Crystal record: Au3AlRh2S6 (C2/m)

Au3AlRh2S6 was built from AuCoS2 (R-3m) by replacing Co by Rh, then replacing 33.3% of the Rh by Al in an ordered pattern.

Our DFT code relaxed the cell in r2SCAN, with our DFT code's soft PAW datasets, plane waves to 500 eV, Gaussian smearing of 0.02 eV. That geometry also served for G0W0@HSE06 (VASP). A copy was also relaxed with PBEsol (our DFT code).

Computing times, on virtual CPUs of a shared AMD EPYC server
Method | k-points | One run
r2SCAN (our DFT code) | 5×5×4 | 63 s on 1 CPU
PBEsol (our DFT code) | 5×5×4 | 41 s on 1 CPU
rSCAN (VASP) | 5×5×4 | not given
MGGAC (VASP) | 5×5×4 | not given
HSE06 (our DFT code) | 3×3×2 | 55 s on 1 CPU
DSH (VASP) | 3×3×2 | not given
G0W0@HSE06 (VASP) | 2×2×2 | not given
One run is the wall time to compute the 12-atom cell from scratch, at fixed geometry with those k-points, plus any analysis of its bands, orbitals and charges, which differs between methods. One run of DSH (VASP) leaves out the run for its permittivity.

The G0W0@HSE06 k-mesh misses a band edge, which was reached by a step of 0.45 eV along the r2SCAN bands. The formation energy's elemental references include the S8 molecule.

Property | r2SCAN | G0W0@HSE06 | PBEsol
Band gap (eV) | 1.32 | 2.32 | 1.04
Formation energy (eV/atom) | −0.669 | n/a | −0.571
Volume per atom (Å³) | 19.01 | n/a | 18.57
Mean static permittivity | 11.4 | n/a | 13.1
Bulk modulus (GPa) | n/a | n/a | 108
Harmonic-mean electron mass (m_e) | 0.545 | n/a | 0.523

In r2SCAN the gap is indirect; the valence edge is mainly S p.

At 0 K, r2SCAN finds no imaginary vibration at the zone centre. Its r2SCAN energy of mixing from AuRhS2 and AuAlS2 in the R-3m structure is −26 meV/atom.

data_Au3AlRh2S6
_symmetry_space_group_name_H-M 'C2/m'
_symmetry_Int_Tables_number 12
_cell_length_a 6.119
_cell_length_b 10.605
_cell_length_c 7.332
_cell_angle_alpha 90
_cell_angle_beta 106.43
_cell_angle_gamma 90
loop_
_atom_site_label
_atom_site_fract_x
_atom_site_fract_y
_atom_site_fract_z
S1 0.3905 0.3311 0.1735
S2 0.394 0 0.1729
Al1 0 0 0
Rh1 0 0.3331 0
Au1 0 0.5 0.5
Au2 0 0.1782 0.5